Relaxed structures: BeZnTe2

In BeZnTe2, a fraction x of the Te atoms was replaced by Se. Every composition used one cell of 12 atoms with 6 of these sites, and the atoms and the lattice relaxed.

BeZnTe2 (R3m), relaxed in r2SCAN+D3(BJ)-ATM+SOC (our DFT code):
{"group": "R3m", "cell": {"a": 4.144, "c": 20.367}, "sites": [["Be", "3a", 0, 0, 0.4988], ["Te", "3a", 0, 0, 0.1286], ["Te", "3a", 0, 0, 0.6182], ["Zn", "3a", 0, 0, 0.9999]]}

BeZnTe2 (started in R3m), relaxed in TM (VASP):
{"group": "Cm", "cell": {"a": 7.136, "b": 4.12, "c": 7.175, "beta": 109.39}, "sites": [["Be", "2a", 0.002, 0.5, 0.5043], ["Te", "2a", 0.3718, 0.5, 0.6138], ["Te", "2a", 0.3817, 0, 0.1464], ["Zn", "2a", 0.4991, 0.5, 0.9993]]}

BeZnTe2 (R3m), relaxed in HSE06 (our DFT code):
{"group": "R3m", "cell": {"a": 4.162, "c": 20.491}, "sites": [["Be", "3a", 0, 0, 0.4989], ["Te", "3a", 0, 0, 0.129], ["Te", "3a", 0, 0, 0.6176], ["Zn", "3a", 0, 0, 0]]}

Be3Zn3Te4Se2 (P1), relaxed in PBEsol (our DFT code) (doubtful: it relaxed to a cell whose proportions differ from the given one's by over 8%):
12
Lattice="6.0292 -3.4834 0.0051 6.0284 3.4819 0.0012 -2.0063 1.1574 6.5853" pbc="T T T"
Zn 4.032 0.146 0.047
Zn 8.128 -0.058 0.057
Te 6.009 -1.199 0.959
Te 2.012 -1.145 0.958
Se 4.045 2.363 0.994
Be 4.029 2.446 3.236
Be 5.913 -1.252 3.363
Be 8.14 2.256 3.369
Te 6.027 1.141 4.046
Se 10.031 1.128 4.026
Te 2.026 1.184 4.043
Zn 9.962 1.089 6.496

Be3Zn3Te4Se2 (P1), relaxed in r2SCAN+D3(BJ)-ATM+SOC (our DFT code):
12
Lattice="6.0503 -3.4961 0.0042 6.0486 3.4932 0.0002 -2.0144 1.1616 6.6091" pbc="T T T"
Zn 4.046 0.146 0.048
Zn 8.156 -0.06 0.057
Te 2.019 -1.151 0.958
Te 6.029 -1.203 0.957
Se 4.058 2.37 0.996
Be 4.041 2.456 3.244
Be 5.933 -1.257 3.37
Be 8.168 2.262 3.376
Se 10.065 1.131 4.041
Te 6.047 1.145 4.065
Te 2.032 1.188 4.063
Zn 9.994 1.091 6.52

Be3Zn3Te4Se2 (P1), relaxed in HSE06 (our DFT code):
12
Lattice="6.0786 -3.5122 0.0042 6.0773 3.5099 0.0003 -2.0238 1.1671 6.6504" pbc="T T T"
Zn 4.064 0.144 0.048
Zn 8.194 -0.06 0.056
Te 2.028 -1.157 0.976
Te 6.058 -1.208 0.975
Se 4.077 2.381 1.013
Be 4.059 2.466 3.264
Be 5.964 -1.26 3.387
Be 8.204 2.274 3.392
Se 10.113 1.139 4.058
Te 2.04 1.193 4.08
Te 6.076 1.152 4.082
Zn 10.042 1.098 6.561

BeZnTeSe (P1), relaxed in r2SCAN (our DFT code):
12
Lattice="5.9932 -3.465 0.0096 5.9936 3.4657 0.0029 -1.9909 1.1486 6.561" pbc="T T T"
Zn 4.001 0.144 0.069
Te 5.998 -1.167 0.958
Te 7.981 2.29 0.96
Se 4.013 2.357 1
Be 4.092 2.383 3.26
Be 5.904 -1.107 3.377
Be 7.98 2.163 3.382
Se 5.998 1.135 4.025
Se 9.979 1.132 4.025
Te 2.013 1.168 4.046
Zn 6.095 1.09 6.493
Zn 9.906 1.086 6.487

BeZnTeSe (P1), relaxed in PBEsol (our DFT code) (doubtful: it relaxed to a cell whose proportions differ from the given one's by over 8%):
12
Lattice="5.9455 -3.4366 0.009 5.9465 3.4384 0.0034 -1.975 1.1403 6.5142" pbc="T T T"
Zn 3.97 0.146 0.064
Te 5.951 -1.158 0.957
Se 3.981 2.342 0.998
Te 7.917 2.274 0.959
Be 4.065 2.36 3.244
Be 5.853 -1.099 3.359
Be 7.918 2.149 3.364
Se 5.948 1.127 3.99
Se 9.901 1.124 3.991
Te 1.997 1.157 4.009
Zn 6.046 1.083 6.442
Zn 9.827 1.079 6.434

BeZnTeSe (P1), relaxed in LDA (GPAW):
12
Lattice="5.8798 -3.3983 0.0086 5.881 3.4005 0.0034 -1.9534 1.1279 6.4328" pbc="T T T"
Zn 3.925 0.141 0.062
Te 5.885 -1.144 0.938
Te 7.83 2.249 0.94
Se 3.937 2.315 0.976
Be 4.022 2.333 3.205
Be 5.787 -1.088 3.318
Be 7.831 2.13 3.324
Se 5.882 1.115 3.946
Se 9.792 1.112 3.945
Te 1.975 1.145 3.961
Zn 5.977 1.073 6.365
Zn 9.722 1.07 6.357

BeZnTeSe (P1), relaxed in r2SCAN+D3(BJ)-ATM+SOC (our DFT code):
12
Lattice="5.964 -3.4481 0.0093 5.9649 3.4495 0.003 -1.9813 1.1434 6.5351" pbc="T T T"
Zn 3.981 0.146 0.067
Te 5.969 -1.161 0.956
Se 3.994 2.348 1
Te 7.942 2.279 0.957
Be 4.075 2.371 3.25
Be 5.873 -1.102 3.366
Be 7.942 2.154 3.37
Se 5.968 1.13 4.007
Se 9.931 1.127 4.008
Te 2.003 1.162 4.028
Zn 6.066 1.085 6.464
Zn 9.858 1.081 6.457

BeZnTeSe (P1), relaxed in HSE06 (our DFT code):
12
Lattice="5.9934 -3.4647 0.0082 5.9935 3.4649 0.0025 -1.9919 1.1495 6.5777" pbc="T T T"
Zn 4.001 0.144 0.066
Te 5.999 -1.167 0.973
Te 7.98 2.289 0.975
Se 4.013 2.358 1.016
Be 4.09 2.381 3.268
Be 5.905 -1.107 3.382
Be 7.98 2.166 3.387
Se 5.997 1.136 4.024
Se 9.979 1.133 4.025
Te 2.011 1.167 4.047
Zn 6.093 1.091 6.504
Zn 9.906 1.086 6.498

Be3Zn3TeSe5 (Cm), relaxed in PBEsol (our DFT code) (doubtful: it relaxed to a cell whose proportions differ from the given one's by over 8%):
{"group": "Cm", "cell": {"a": 6.686, "b": 11.582, "c": 6.722, "beta": 109.31}, "sites": [["Be", "2a", 0.1736, 0, 0.5203], ["Be", "4b", 0.1675, 0.3332, 0.5029], ["Se", "2a", 0.0363, 0.5, 0.6113], ["Se", "4b", 0.0378, 0.169, 0.6118], ["Se", "4b", 0.0502, 0.3342, 0.1519], ["Te", "2a", 0.0487, 0, 0.1449], ["Zn", "2a", 0.1481, 0.5, 0.993], ["Zn", "4b", 0.1729, 0.1765, 0.9943]]}

Be3Zn3TeSe5 (Cm), relaxed in r2SCAN+D3(BJ)-ATM+SOC (our DFT code):
{"group": "Cm", "cell": {"a": 6.702, "b": 11.609, "c": 6.739, "beta": 109.31}, "sites": [["Be", "2a", 0.1597, 0, 0.4805], ["Be", "4b", 0.1662, 0.333, 0.4976], ["Se", "2a", 0.2968, 0.5, 0.3879], ["Se", "4b", 0.2831, 0.3341, 0.8484], ["Se", "4b", 0.2952, 0.1691, 0.3875], ["Te", "2a", 0.2849, 0, 0.8558], ["Zn", "2a", 0.1853, 0.5, 0.0066], ["Zn", "4b", 0.1602, 0.1765, 0.0054]]}

Be3Zn3TeSe5 (Cm), relaxed in HSE06 (our DFT code):
{"group": "Cm", "cell": {"a": 6.737, "b": 11.669, "c": 6.783, "beta": 109.28}, "sites": [["Be", "2a", 0.1598, 0, 0.4814], ["Be", "4b", 0.1665, 0.333, 0.4981], ["Se", "2a", 0.2972, 0.5, 0.3889], ["Se", "4b", 0.2826, 0.3341, 0.8468], ["Se", "4b", 0.2956, 0.1689, 0.3886], ["Te", "2a", 0.2843, 0, 0.8541], ["Zn", "2a", 0.1851, 0.5, 0.0065], ["Zn", "4b", 0.1602, 0.1764, 0.0054]]}

BeZnSe2 (R3m), relaxed in LDA (GPAW):
{"group": "R3m", "cell": {"a": 3.767, "c": 18.516}, "sites": [["Be", "3a", 0, 0, 0.5013], ["Se", "3a", 0, 0, 0.3829], ["Se", "3a", 0, 0, 0.8706], ["Zn", "3a", 0, 0, 0.9998]]}

BeZnSe2 (R3m), relaxed in r2SCAN+D3(BJ)-ATM+SOC (our DFT code):
{"group": "R3m", "cell": {"a": 3.814, "c": 18.776}, "sites": [["Be", "3a", 0, 0, 0.501], ["Se", "3a", 0, 0, 0.3832], ["Se", "3a", 0, 0, 0.8706], ["Zn", "3a", 0, 0, 0.9998]]}

BeZnSe2 (R3m), relaxed in HSE06 (our DFT code):
{"group": "R3m", "cell": {"a": 3.835, "c": 18.902}, "sites": [["Be", "3a", 0, 0, 0.4992], ["Se", "3a", 0, 0, 0.1298], ["Se", "3a", 0, 0, 0.6163], ["Zn", "3a", 0, 0, 0.0001]]}
